Tetragonal Cu6CoO4 from first principles

The starting structure is that of Li6ZnO4 (P42/nmc), with Zn replaced by Co, and Li replaced by Cu.

Method
VASP relaxed the atoms and the lattice in PBE+U, with PBE PAW potentials (O, Co, Cu), a 520 eV cutoff, Gaussian smearing of 0.05 eV, U = 3.32 eV on Co d and 3×3×4 k-points along the computed cell's own vectors. r2SCAN was run once at that geometry, with no U, from the same starting spins. The spins are collinear and spin–orbit coupling is left out, so no moment has an orbital part. An atom's moment is the part within a sphere round it, so the atoms' moments needn't add up to the cell's. In a test, such moments on V to Ni lay typically 0.2 to 0.4 μB from measured ordered moments. In a test, a search of spin orders like the one below ended with antiparallel spins for three in four known antiferromagnets, and with parallel ones for seven in eight ferromagnets.

Computing times, on virtual CPUs of a shared server
Method | k-points | Work | Runs | Total CPU time
PBE+U (VASP) | 3×3×4 | 1 cell of 22 atoms, relaxed | 5 | 64 min
r2SCAN (VASP) | 3×3×4 | 1 cell of 22 atoms, fixed geometry | 1 | 35 min
A total includes any relaxation, mostly from another method's geometry, and further runs for band edges, spin states, other properties or references, whose cells and meshes can differ.

A machine-learned potential finds that the relaxed structure, once disturbed, distorts and gains about 77 meV per atom or more. The atoms moved far, or the cell changed much in shape, as it relaxed. So its bonds may not be those of the starting structure. The PBE+U formation energy is against the pure elements, each relaxed by the same method but with no U on Co. It includes the fitted corrections of Wang et al. (2021) that the Materials Project uses: −0.687 eV for each O and −1.638 eV for each Co. In a test on known compounds, such values lay typically 0.05 eV per atom from measured enthalpies, and over 0.18 in one case of ten. It doesn't show whether the crystal is stable against other compounds.

Structure
The crystal is tetragonal (P42/nmc). Its 22-atom cell in POSCAR format:
Cu6CoO4
1.0
7.0694 0 0
0 7.0694 0
0 0 5.3271
O Co Cu
8 2 12
Direct
0.767 0 0.2804
0.5 0.267 0.7804
0.267 0.5 0.2196
0 0.233 0.7196
0 0.767 0.7196
0.5 0.733 0.7804
0.233 0 0.2804
0.733 0.5 0.2196
0.5 0.5 0
0 0 0.5
0 0.5 0.1986
0.5 0 0.3014
0.3256 0.6744 0.5
0.1744 0.1744 0
0.8256 0.8256 0
0.6744 0.3256 0.5
0.1744 0.8256 0
0.3256 0.3256 0.5
0.6744 0.6744 0.5
0.5 0 0.8014
0 0.5 0.6986
0.8256 0.1744 0

Spin moments in μB, in the same order of atoms:
PBE+U: −0.03 0.03 0.03 −0.03 −0.03 0.03 −0.03 0.03 2.65 −2.65 0.00 0.00 0.01 −0.01 −0.01 0.01 −0.01 0.01 0.01 0.00 0.00 −0.01
r2SCAN: −0.05 0.05 0.05 −0.05 −0.05 0.05 −0.05 0.05 2.59 −2.59 −0.01 0.01 0.01 −0.01 −0.01 0.01 −0.01 0.01 0.01 −0.01 0.01 −0.01

Results
Property | Method and value
Net spin moment of the 22-atom cell | PBE+U gives 0.00 μB, r2SCAN gives 0.00 μB
Formation energy | PBE+U gives −0.598 eV/atom
Volume | PBE+U gives 12.10 Å³ per atom

In PBE+U the state given has antiparallel spins that cancel, and a gap at the computed k-points. Its spins started with sizes of 4 μB on Co. The crystal was first relaxed from a start with parallel spins, and one other pattern of signs was then tried at that geometry. That lay 2 meV per atom of Co below the first state, so it was relaxed in its turn and is the one given. The first had parallel spins, with a net moment of 6.04 μB for this cell. So small a difference leaves the true order open. The relaxation kept the symmetry of the atoms and their starting spins. Any distortions of under 0.02 Å were then averaged out.